Relaxed structures: Nb5Te4

A uniaxial stress strained Nb5Te4 along [001]. Positive strain is tensile. The atoms and the rest of the lattice relaxed, so that the only stress is the imposed one.

Nb5Te4 (I4/m), +1% uniaxial strain along [001], relaxed in r2SCAN (VASP):
{"group": "I4/m", "cell": {"a": 10.343, "c": 3.743}, "sites": [["Nb", "2a", 0, 0, 0], ["Nb", "8h", 0.1171, 0.8141, 0.5], ["Te", "8h", 0.0625, 0.2843, 0]]}

Nb5Te4 (I4/m), +1% uniaxial strain along [001], relaxed in PBEsol (GPAW):
{"group": "I4/m", "cell": {"a": 10.223, "c": 3.655}, "sites": [["Nb", "2a", 0, 0, 0], ["Nb", "8h", 0.1216, 0.8112, 0.5], ["Te", "8h", 0.0582, 0.2862, 0]]}

Nb5Te4 (I4/m), +2% uniaxial strain along [001], relaxed in r2SCAN (VASP):
{"group": "I4/m", "cell": {"a": 10.315, "c": 3.78}, "sites": [["Nb", "2a", 0, 0, 0], ["Nb", "8h", 0.1159, 0.8159, 0.5], ["Te", "8h", 0.0629, 0.2844, 0]]}

Nb5Te4 (I4/m), +2% uniaxial strain along [001], relaxed in PBEsol (GPAW):
{"group": "I4/m", "cell": {"a": 10.192, "c": 3.691}, "sites": [["Nb", "2a", 0, 0, 0], ["Nb", "8h", 0.1214, 0.8121, 0.5], ["Te", "8h", 0.0579, 0.2861, 0]]}

Nb5Te4 (I4/m), +3% uniaxial strain along [001], relaxed in r2SCAN (VASP):
{"group": "I4/m", "cell": {"a": 10.296, "c": 3.817}, "sites": [["Nb", "2a", 0, 0, 0], ["Nb", "8h", 0.1133, 0.8191, 0.5], ["Te", "8h", 0.0642, 0.2844, 0]]}

Nb5Te4 (I4/m), +3% uniaxial strain along [001], relaxed in PBEsol (GPAW):
{"group": "I4/m", "cell": {"a": 10.162, "c": 3.728}, "sites": [["Nb", "2a", 0, 0, 0], ["Nb", "8h", 0.1209, 0.8131, 0.5], ["Te", "8h", 0.0578, 0.2861, 0]]}

Nb5Te4 (I4/m), +3% uniaxial strain along [001], other dimensions held, relaxed in r2SCAN (VASP):
{"group": "I4/m", "cell": {"a": 10.371, "c": 3.817}, "sites": [["Nb", "2a", 0, 0, 0], ["Nb", "8h", 0.1102, 0.8208, 0.5], ["Te", "8h", 0.0667, 0.2832, 0]]}

Nb5Te4 (I4/m), +3% uniaxial strain along [001], other dimensions held, relaxed in PBEsol (GPAW):
{"group": "I4/m", "cell": {"a": 10.254, "c": 3.728}, "sites": [["Nb", "2a", 0, 0, 0], ["Nb", "8h", 0.1196, 0.8129, 0.5], ["Te", "8h", 0.0596, 0.2844, 0]]}
